Relaxed structures: Fe4CoB2Si

In Fe4CoB2Si, one B atom in 8 was replaced by P or Ga. All runs used one cell of 32 atoms, in which the atoms and the lattice relaxed.

Fe4CoB2Si (Fmmm), spin-polarized, relaxed in r2SCAN:
{"group": "Fmmm", "cell": {"a": 7.808, "b": 7.81, "c": 10.169}, "sites": [["B", "8g", 0.1208, 0, 0.5], ["B", "8h", 0, 0.1209, 0], ["Co", "8e", 0.25, 0.25, 0], ["Fe", "16m", 0, 0.1661, 0.3605], ["Fe", "16n", 0.166, 0, 0.1396], ["Si", "8f", 0.25, 0.25, 0.25]]}

Fe4CoB2Si (started in Fmmm), spin-polarized, relaxed in PBEsol (doubtful: it relaxed to a cell whose proportions differ from the given one's by over 8%):
{"group": "I4/mcm", "cell": {"a": 5.414, "c": 10.059}, "sites": [["B", "8h", 0.1246, 0.3754, 0.5], ["Co", "4c", 0, 0, 0], ["Fe", "16l", 0.1641, 0.3359, 0.1374], ["Si", "4a", 0, 0, 0.25]]}

P substituting for B in Fe4CoB2Si (Fmmm), 1 in 8, spin-polarized, relaxed in r2SCAN:
{"group": "Cmm2", "cell": {"a": 7.817, "b": 10.217, "c": 7.915}, "sites": [["B", "2a", 0, 0, 0.1308], ["B", "2a", 0, 0, 0.3694], ["B", "2b", 0, 0.5, 0.616], ["B", "4d", 0.1193, 0.5, 0.2527], ["B", "4d", 0.1196, 0, 0.7484], ["Co", "4d", 0.2435, 0, 0.0086], ["Co", "4d", 0.2487, 0, 0.4931], ["Fe", "4e", 0, 0.1383, 0.9142], ["Fe", "4e", 0, 0.1389, 0.5835], ["Fe", "4e", 0, 0.3521, 0.0973], ["Fe", "4e", 0, 0.3584, 0.4174], ["Fe", "8f", 0.1675, 0.141, 0.2501], ["Fe", "8f", 0.1709, 0.3619, 0.7442], ["P", "2b", 0, 0.5, 0.883], ["Si", "4c", 0.25, 0.25, 0.5013], ["Si", "4c", 0.25, 0.25, 0.9952]]}

P substituting for B in Fe4CoB2Si (Fmmm), 1 in 8, spin-polarized, relaxed in PBEsol (doubtful: it relaxed to a cell whose proportions differ from the given one's by over 8%):
{"group": "Cmm2", "cell": {"a": 7.693, "b": 9.875, "c": 7.883}, "sites": [["B", "2a", 0, 0, 0.123], ["B", "2a", 0, 0, 0.3748], ["B", "2b", 0, 0.5, 0.613], ["B", "4d", 0.1232, 0, 0.7497], ["B", "4d", 0.1279, 0.5, 0.2549], ["Co", "4d", 0.2456, 0, 0.4942], ["Co", "4d", 0.2458, 0, 0.0048], ["Fe", "4e", 0, 0.1381, 0.5882], ["Fe", "4e", 0, 0.1383, 0.9087], ["Fe", "4e", 0, 0.3573, 0.106], ["Fe", "4e", 0, 0.3629, 0.4168], ["Fe", "8f", 0.1621, 0.1387, 0.2491], ["Fe", "8f", 0.1712, 0.363, 0.7425], ["P", "2b", 0, 0.5, 0.8862], ["Si", "4c", 0.25, 0.25, 0.4964], ["Si", "4c", 0.25, 0.25, 0.9985]]}

Ga substituting for B in Fe4CoB2Si (Fmmm), 1 in 8, spin-polarized, relaxed in r2SCAN:
{"group": "Cmm2", "cell": {"a": 7.894, "b": 10.086, "c": 8.071}, "sites": [["B", "2a", 0, 0, 0.1314], ["B", "2a", 0, 0, 0.3673], ["B", "2b", 0, 0.5, 0.6202], ["B", "4d", 0.1176, 0, 0.7493], ["B", "4d", 0.1178, 0.5, 0.2514], ["Co", "4d", 0.2354, 0, 0.012], ["Co", "4d", 0.2492, 0, 0.4912], ["Fe", "4e", 0, 0.1392, 0.5809], ["Fe", "4e", 0, 0.1423, 0.9084], ["Fe", "4e", 0, 0.3428, 0.1144], ["Fe", "4e", 0, 0.3608, 0.4216], ["Fe", "8f", 0.1679, 0.1408, 0.2495], ["Fe", "8f", 0.1824, 0.3599, 0.7383], ["Ga", "2b", 0, 0.5, 0.8937], ["Si", "4c", 0.25, 0.25, 0.4942], ["Si", "4c", 0.25, 0.25, 0.9948]]}

Ga substituting for B in Fe4CoB2Si (Fmmm), 1 in 8, spin-polarized, relaxed in PBEsol (doubtful: it relaxed to a cell whose proportions differ from the given one's by over 8%):
{"group": "Cmm2", "cell": {"a": 7.718, "b": 9.851, "c": 8.009}, "sites": [["B", "2a", 0, 0, 0.1252], ["B", "2a", 0, 0, 0.3749], ["B", "2b", 0, 0.5, 0.6177], ["B", "4d", 0.1212, 0, 0.7481], ["B", "4d", 0.1269, 0.5, 0.2547], ["Co", "4d", 0.2351, 0, 0.01], ["Co", "4d", 0.2472, 0, 0.4921], ["Fe", "4e", 0, 0.1379, 0.5839], ["Fe", "4e", 0, 0.1431, 0.9011], ["Fe", "4e", 0, 0.3487, 0.1215], ["Fe", "4e", 0, 0.3637, 0.42], ["Fe", "8f", 0.1628, 0.1395, 0.2505], ["Fe", "8f", 0.1806, 0.361, 0.7359], ["Ga", "2b", 0, 0.5, 0.8942], ["Si", "4c", 0.25, 0.25, 0.4934], ["Si", "4c", 0.25, 0.25, 0.9965]]}
